Relaxed structures: AgGaOS

In AgGaOS, every Ga atom was replaced by Al, Sc or In. Each began in the structure of AgGaOS, and the atoms and the lattice relaxed within its symmetry.

AgGaOS (P21/c), relaxed in PBEsol (VASP):
{"group": "P2_1/c", "cell": {"a": 9.062, "b": 5.235, "c": 6.003, "beta": 90.83}, "sites": [["Ag", "4e", 0.0781, 0.24, 0.5169], ["Ga", "4e", 0.3946, 0.0836, 0.3356], ["O", "4e", 0.4601, 0.1802, 0.6277], ["S", "4e", 0.1737, 0.5751, 0.7565]]}

AgGaOS (P21/c), relaxed in GAM (VASP):
{"group": "P2_1/c", "cell": {"a": 9.507, "b": 5.477, "c": 6.178, "beta": 92.2}, "sites": [["Ag", "4e", 0.0874, 0.2365, 0.5254], ["Ga", "4e", 0.4012, 0.0862, 0.3304], ["O", "4e", 0.4619, 0.1772, 0.6279], ["S", "4e", 0.1858, 0.5593, 0.7669]]}

AgGaOS (P21/c), relaxed in LDA (SIESTA):
{"group": "P2_1/c", "cell": {"a": 9.01, "b": 5.031, "c": 6.01, "beta": 90.42}, "sites": [["Ag", "4e", 0.0835, 0.7418, 0.9828], ["Ga", "4e", 0.392, 0.5768, 0.1624], ["O", "4e", 0.4603, 0.6906, 0.8787], ["S", "4e", 0.1731, 0.0958, 0.7458]]}

AgInOS (P21/c), relaxed in PBEsol (VASP):
{"group": "P2_1/c", "cell": {"a": 9.468, "b": 5.636, "c": 5.717, "beta": 91.53}, "sites": [["Ag", "4e", 0.0997, 0.2158, 0.5009], ["In", "4e", 0.4023, 0.5043, 0.7461], ["O", "4e", 0.4939, 0.2497, 0.5002], ["S", "4e", 0.1512, 0.5745, 0.7142]]}

AgInOS (P21/c), relaxed in GAM (VASP) (doubtful: this method may have relaxed the cell to another structure than the given one):
{"group": "P2_1/c", "cell": {"a": 10.057, "b": 5.807, "c": 5.898, "beta": 90.42}, "sites": [["Ag", "4e", 0.1268, 0.2498, 0.4946], ["In", "4e", 0.4087, 0.5089, 0.7488], ["O", "4e", 0.4935, 0.25, 0.9998], ["S", "4e", 0.171, 0.5704, 0.7451]]}

AgInOS (P21/c), relaxed in LDA (SIESTA):
{"group": "P2_1/c", "cell": {"a": 9.41, "b": 5.577, "c": 5.662, "beta": 90.85}, "sites": [["Ag", "4e", 0.096, 0.2033, 0.505], ["In", "4e", 0.3998, 0.5058, 0.7482], ["O", "4e", 0.4932, 0.2492, 0.5007], ["S", "4e", 0.1489, 0.5797, 0.7001]]}

AgInOS (P21/c), held on the lattice of AgGaOS, relaxed in GAM (VASP):
{"group": "P2_1/c", "cell": {"a": 9.506, "b": 5.479, "c": 6.177, "beta": 92.2}, "sites": [["Ag", "4e", 0.1119, 0.2355, 0.4996], ["In", "4e", 0.406, 0.5104, 0.7444], ["O", "4e", 0.4902, 0.2496, 0.997], ["S", "4e", 0.1584, 0.5812, 0.7387]]}

AgInOS (P21/c), held on the lattice of AgGaOS, relaxed in r2SCAN (VASP):
{"group": "P2_1/c", "cell": {"a": 9.149, "b": 5.275, "c": 6.043, "beta": 91.13}, "sites": [["Ag", "4e", 0.1111, 0.2387, 0.0013], ["In", "4e", 0.4025, 0.5089, 0.746], ["O", "4e", 0.4891, 0.2497, 0.9977], ["S", "4e", 0.1486, 0.5973, 0.7641]]}
